Relaxed structures: Mn

Hydrostatic pressure was applied to Mn. The atoms and the lattice relaxed at each pressure.

Mn (P63/mmc), relaxed in r2SCAN (VASP):
{"group": "P6_3/mmc", "cell": {"a": 2.46, "c": 11.948}, "sites": [["Mn", "2b", 0, 0, 0.25], ["Mn", "4f", "1/3", "2/3", 0.0829]]}

Mn (P63/mmc), at 5 GPa, relaxed in r2SCAN (VASP):
{"group": "P6_3/mmc", "cell": {"a": 2.447, "c": 11.885}, "sites": [["Mn", "2b", 0, 0, 0.25], ["Mn", "4f", "1/3", "2/3", 0.083]]}

Mn (P63/mmc), at 5 GPa, relaxed in PBEsol (GPAW):
{"group": "P6_3/mmc", "cell": {"a": 2.448, "c": 11.86}, "sites": [["Mn", "2b", 0, 0, 0.25], ["Mn", "4f", "1/3", "2/3", 0.0831]]}

Mn (P63/mmc), at 10 GPa, relaxed in r2SCAN (VASP):
{"group": "P6_3/mmc", "cell": {"a": 2.435, "c": 11.826}, "sites": [["Mn", "2b", 0, 0, 0.25], ["Mn", "4f", "1/3", "2/3", 0.083]]}

Mn (P63/mmc), at 15 GPa, relaxed in r2SCAN (VASP):
{"group": "P6_3/mmc", "cell": {"a": 2.424, "c": 11.77}, "sites": [["Mn", "2b", 0, 0, 0.25], ["Mn", "4f", "1/3", "2/3", 0.083]]}

Mn (P63/mmc), at 15 GPa, relaxed in PBEsol (GPAW):
{"group": "P6_3/mmc", "cell": {"a": 2.425, "c": 11.75}, "sites": [["Mn", "2b", 0, 0, 0.25], ["Mn", "4f", "1/3", "2/3", 0.0831]]}
